Crystal record: Ba4Pd3PtTe4 (C2)

Ba4Pd3PtTe4 was built from BaPdTe (I41md) by replacing 25% of the Pd by Pt in an ordered pattern.

Method
PBEsol: plane-wave DFT, gave the structure
HSE06: hybrid DFT, relaxed for itself
SevenNet-l3i5: machine-learned potential, relaxed for itself
r2SCAN: meta-GGA DFT, relaxed for itself

Computing times, on virtual CPUs of a shared AMD EPYC server
Method | k-points | One run
PBEsol | 5×5×5 | 2.5 min on 1 CPU
r2SCAN | 5×5×5 | 85 s on 2 CPUs
HISS | 5×5×5 | 2.1 min on 8 CPUs
HSE06 | 5×5×5 | 83 s on 12 CPUs
SevenNet-l3i5 | n/a | under 1 s on 1 CPU
One run is the wall time to compute the 12-atom cell from scratch, at fixed geometry with those k-points, plus any analysis of its bands, orbitals and charges, which differs between methods.

Spin-orbit coupling is left out of the properties listed below, though the crystal holds Pt and Te.

Properties
Property | Method and value
Band gap (eV) | PBEsol gives 0.15, HSE06 gives 0.84, r2SCAN gives 0.35
Formation energy (eV/atom) | PBEsol gives −1.177, HSE06 gives −1.428, SevenNet-l3i5 gives −1.210, r2SCAN gives −1.336
Volume per atom (Å³) | PBEsol gives 28.25, HSE06 gives 29.34, SevenNet-l3i5 gives 30.31, r2SCAN gives 29.48
Bulk modulus (GPa) | SevenNet-l3i5 gives 58, r2SCAN gives 58
Harmonic-mean electron mass (m_e) | HSE06 gives 0.162, r2SCAN gives 0.110
Harmonic-mean hole mass (m_e) | HSE06 gives 0.27, r2SCAN gives 0.17

The hybrid HISS in a DFT program disagrees on the band gap, giving 1.10 eV.

Stability
At 0 K, PBEsol finds no imaginary vibration at the zone centre.

Structure
Monoclinic, C2 (No. 5), with a = 6.496 Å, b = 16.071 Å, c = 6.496 Å, β = 90.1°
Pt 2a (0, 0.4176, 0)
Pd 2b (0, 0.9168, 1/2), 4c (1/4, 0.1671, 0.249)
Te 2b (0, 0.0839, 1/2), 2a (0, 0.5842, 0), 4c (0.251, 0.3339, 0.250)
Ba 2a (0, 0.9992, 0), 2b (0, 0.4993, 1/2), 4c (0.248, 0.2507, 0.751)